Relaxed structures: Pd6AuCu

A uniaxial stress strained Pd6AuCu along [001]. Positive strain is tensile. The atoms and the rest of the lattice relaxed, so that the only stress is the imposed one.

Pd6AuCu (P4/mmm), relaxed in PBEsol:
{"group": "P4/mmm", "cell": {"a": 3.874, "c": 7.719}, "sites": [["Au", "1d", 0.5, 0.5, 0.5], ["Cu", "1c", 0.5, 0.5, 0], ["Pd", "1a", 0, 0, 0], ["Pd", "1b", 0, 0, 0.5], ["Pd", "4i", 0, 0.5, 0.2403]]}

Pd6AuCu (P4/mmm), relaxed in HSE06:
{"group": "P4/mmm", "cell": {"a": 3.922, "c": 7.755}, "sites": [["Au", "1d", 0.5, 0.5, 0.5], ["Cu", "1c", 0.5, 0.5, 0], ["Pd", "1a", 0, 0, 0], ["Pd", "1b", 0, 0, 0.5], ["Pd", "4i", 0, 0.5, 0.2402]]}

Pd6AuCu (P4/mmm), -2.4% uniaxial strain along [001], relaxed in r2SCAN:
{"group": "P4/mmm", "cell": {"a": 3.947, "c": 7.595}, "sites": [["Au", "1d", 0.5, 0.5, 0.5], ["Cu", "1c", 0.5, 0.5, 0], ["Pd", "1a", 0, 0, 0], ["Pd", "1b", 0, 0, 0.5], ["Pd", "4i", 0, 0.5, 0.2392]]}

Pd6AuCu (P4/mmm), -2.4% uniaxial strain along [001], relaxed in PBEsol:
{"group": "P4/mmm", "cell": {"a": 3.914, "c": 7.533}, "sites": [["Au", "1d", 0.5, 0.5, 0.5], ["Cu", "1c", 0.5, 0.5, 0], ["Pd", "1a", 0, 0, 0], ["Pd", "1b", 0, 0, 0.5], ["Pd", "4i", 0, 0.5, 0.2399]]}

Pd6AuCu (P4/mmm), -2.4% uniaxial strain along [001], relaxed in HSE06:
{"group": "P4/mmm", "cell": {"a": 3.965, "c": 7.582}, "sites": [["Au", "1d", 0.5, 0.5, 0.5], ["Cu", "1c", 0.5, 0.5, 0], ["Pd", "1a", 0, 0, 0], ["Pd", "1b", 0, 0, 0.5], ["Pd", "4i", 0, 0.5, 0.2398]]}

Pd6AuCu (P4/mmm), -1.2% uniaxial strain along [001], relaxed in r2SCAN:
{"group": "P4/mmm", "cell": {"a": 3.925, "c": 7.688}, "sites": [["Au", "1d", 0.5, 0.5, 0.5], ["Cu", "1c", 0.5, 0.5, 0], ["Pd", "1a", 0, 0, 0], ["Pd", "1b", 0, 0, 0.5], ["Pd", "4i", 0, 0.5, 0.2394]]}

Pd6AuCu (P4/mmm), -1.2% uniaxial strain along [001], relaxed in PBEsol:
{"group": "P4/mmm", "cell": {"a": 3.893, "c": 7.626}, "sites": [["Au", "1d", 0.5, 0.5, 0.5], ["Cu", "1c", 0.5, 0.5, 0], ["Pd", "1a", 0, 0, 0], ["Pd", "1b", 0, 0, 0.5], ["Pd", "4i", 0, 0.5, 0.2401]]}

Pd6AuCu (P4/mmm), -1.2% uniaxial strain along [001], relaxed in HSE06:
{"group": "P4/mmm", "cell": {"a": 3.941, "c": 7.675}, "sites": [["Au", "1d", 0.5, 0.5, 0.5], ["Cu", "1c", 0.5, 0.5, 0], ["Pd", "1a", 0, 0, 0], ["Pd", "1b", 0, 0, 0.5], ["Pd", "4i", 0, 0.5, 0.24]]}

Pd6AuCu (P4/mmm), +1.2% uniaxial strain along [001], relaxed in r2SCAN:
{"group": "P4/mmm", "cell": {"a": 3.886, "c": 7.875}, "sites": [["Au", "1d", 0.5, 0.5, 0.5], ["Cu", "1c", 0.5, 0.5, 0], ["Pd", "1a", 0, 0, 0], ["Pd", "1b", 0, 0, 0.5], ["Pd", "4i", 0, 0.5, 0.2396]]}

Pd6AuCu (P4/mmm), +1.2% uniaxial strain along [001], relaxed in PBEsol:
{"group": "P4/mmm", "cell": {"a": 3.855, "c": 7.811}, "sites": [["Au", "1d", 0.5, 0.5, 0.5], ["Cu", "1c", 0.5, 0.5, 0], ["Pd", "1a", 0, 0, 0], ["Pd", "1b", 0, 0, 0.5], ["Pd", "4i", 0, 0.5, 0.2404]]}

Pd6AuCu (P4/mmm), +1.2% uniaxial strain along [001], relaxed in HSE06:
{"group": "P4/mmm", "cell": {"a": 3.898, "c": 7.862}, "sites": [["Au", "1d", 0.5, 0.5, 0.5], ["Cu", "1c", 0.5, 0.5, 0], ["Pd", "1a", 0, 0, 0], ["Pd", "1b", 0, 0, 0.5], ["Pd", "4i", 0, 0.5, 0.2403]]}

Pd6AuCu (P4/mmm), +2.4% uniaxial strain along [001], relaxed in r2SCAN:
{"group": "P4/mmm", "cell": {"a": 3.868, "c": 7.968}, "sites": [["Au", "1d", 0.5, 0.5, 0.5], ["Cu", "1c", 0.5, 0.5, 0], ["Pd", "1a", 0, 0, 0], ["Pd", "1b", 0, 0, 0.5], ["Pd", "4i", 0, 0.5, 0.2397]]}

Pd6AuCu (P4/mmm), +2.4% uniaxial strain along [001], relaxed in PBEsol:
{"group": "P4/mmm", "cell": {"a": 3.838, "c": 7.904}, "sites": [["Au", "1d", 0.5, 0.5, 0.5], ["Cu", "1c", 0.5, 0.5, 0], ["Pd", "1a", 0, 0, 0], ["Pd", "1b", 0, 0, 0.5], ["Pd", "4i", 0, 0.5, 0.2404]]}

Pd6AuCu (P4/mmm), +2.4% uniaxial strain along [001], relaxed in HSE06:
{"group": "P4/mmm", "cell": {"a": 3.878, "c": 7.955}, "sites": [["Au", "1d", 0.5, 0.5, 0.5], ["Cu", "1c", 0.5, 0.5, 0], ["Pd", "1a", 0, 0, 0], ["Pd", "1b", 0, 0, 0.5], ["Pd", "4i", 0, 0.5, 0.2403]]}

Pd6AuCu (P4/mmm), +2.4% uniaxial strain along [001], other dimensions held, relaxed in r2SCAN:
{"group": "P4/mmm", "cell": {"a": 3.905, "c": 7.968}, "sites": [["Au", "1d", 0.5, 0.5, 0.5], ["Cu", "1c", 0.5, 0.5, 0], ["Pd", "1a", 0, 0, 0], ["Pd", "1b", 0, 0, 0.5], ["Pd", "4i", 0, 0.5, 0.2396]]}

Pd6AuCu (P4/mmm), +2.4% uniaxial strain along [001], other dimensions held, relaxed in PBEsol:
{"group": "P4/mmm", "cell": {"a": 3.874, "c": 7.904}, "sites": [["Au", "1d", 0.5, 0.5, 0.5], ["Cu", "1c", 0.5, 0.5, 0], ["Pd", "1a", 0, 0, 0], ["Pd", "1b", 0, 0, 0.5], ["Pd", "4i", 0, 0.5, 0.2404]]}

Pd6AuCu (P4/mmm), +2.4% uniaxial strain along [001], other dimensions held, relaxed in HSE06:
{"group": "P4/mmm", "cell": {"a": 3.919, "c": 7.955}, "sites": [["Au", "1d", 0.5, 0.5, 0.5], ["Cu", "1c", 0.5, 0.5, 0], ["Pd", "1a", 0, 0, 0], ["Pd", "1b", 0, 0, 0.5], ["Pd", "4i", 0, 0.5, 0.2404]]}
